Relaxed structures: MgPb3S3Se

In MgPb3S3Se, every Mg atom was replaced by Zn, Cd or Hg. Each began in the structure of MgPb3S3Se, and the atoms and the lattice relaxed within its symmetry.

HgPb3S3Se (R3m), unstable to distortion according to a learned potential, relaxed in PBEsol (VASP):
{"group": "R3m", "cell": {"a": 4.148, "c": 40.066}, "sites": [["Hg", "3a", 0, 0, 0.8742], ["Pb", "3a", 0, 0, 0.1294], ["Pb", "3a", 0, 0, 0.3775], ["Pb", "3a", 0, 0, 0.6189], ["S", "3a", 0, 0, 0.2434], ["S", "3a", 0, 0, 0.5051], ["S", "3a", 0, 0, 0.7534], ["Se", "3a", 0, 0, 0.9982]]}

CdPb3S3Se (R3m), held on the lattice of MgPb3S3Se, relaxed in r2SCAN (VASP):
{"group": "R3m", "cell": {"a": 4.105, "c": 41.126}, "sites": [["Cd", "3a", 0, 0, 0.1257], ["Pb", "3a", 0, 0, 0.3809], ["Pb", "3a", 0, 0, 0.6227], ["Pb", "3a", 0, 0, 0.8707], ["S", "3a", 0, 0, 0.2467], ["S", "3a", 0, 0, 0.4942], ["S", "3a", 0, 0, 0.7574], ["Se", "3a", 0, 0, 0.0018]]}

CdPb3S3Se (R3m), held on the lattice of MgPb3S3Se, relaxed in PBEsol (VASP):
{"group": "R3m", "cell": {"a": 4.071, "c": 40.563}, "sites": [["Cd", "3a", 0, 0, 0.1258], ["Pb", "3a", 0, 0, 0.381], ["Pb", "3a", 0, 0, 0.6226], ["Pb", "3a", 0, 0, 0.8706], ["S", "3a", 0, 0, 0.2466], ["S", "3a", 0, 0, 0.494], ["S", "3a", 0, 0, 0.7576], ["Se", "3a", 0, 0, 0.0019]]}
